Relaxed structures: CaNi2Si2

In CaNi2Si2, every Si atom was replaced by P or Ge. Each began in the structure of CaNi2Si2, and the atoms and the lattice relaxed within its symmetry.

CaNi2Si2 (I4/mmm), relaxed in LDA (Quantum ESPRESSO):
{"group": "I4/mmm", "cell": {"a": 3.901, "c": 9.495}, "sites": [["Ca", "2a", 0, 0, 0], ["Ni", "4d", 0, 0.5, 0.25], ["Si", "4e", 0, 0, 0.3698]]}

CaNi2P2 (I4/mmm), relaxed in LDA (Quantum ESPRESSO):
{"group": "I4/mmm", "cell": {"a": 3.823, "c": 9.172}, "sites": [["Ca", "2a", 0, 0, 0], ["Ni", "4d", 0, 0.5, 0.25], ["P", "4e", 0, 0, 0.3761]]}

CaNi2Ge2 (I4/mmm), relaxed in LDA (Quantum ESPRESSO):
{"group": "I4/mmm", "cell": {"a": 3.981, "c": 9.796}, "sites": [["Ca", "2a", 0, 0, 0], ["Ge", "4e", 0, 0, 0.3692], ["Ni", "4d", 0, 0.5, 0.25]]}

CaNi2P2 (I4/mmm), held on the lattice of CaNi2Si2, relaxed in PBEsol (VASP):
{"group": "I4/mmm", "cell": {"a": 3.948, "c": 9.579}, "sites": [["Ca", "2a", 0, 0, 0], ["Ni", "4d", 0, 0.5, 0.25], ["P", "4e", 0, 0, 0.3721]]}

CaNi2P2 (I4/mmm), held on the lattice of CaNi2Si2, relaxed in LDA (Quantum ESPRESSO):
{"group": "I4/mmm", "cell": {"a": 3.902, "c": 9.495}, "sites": [["Ca", "2a", 0, 0, 0], ["Ni", "4d", 0, 0.5, 0.25], ["P", "4e", 0, 0, 0.3725]]}
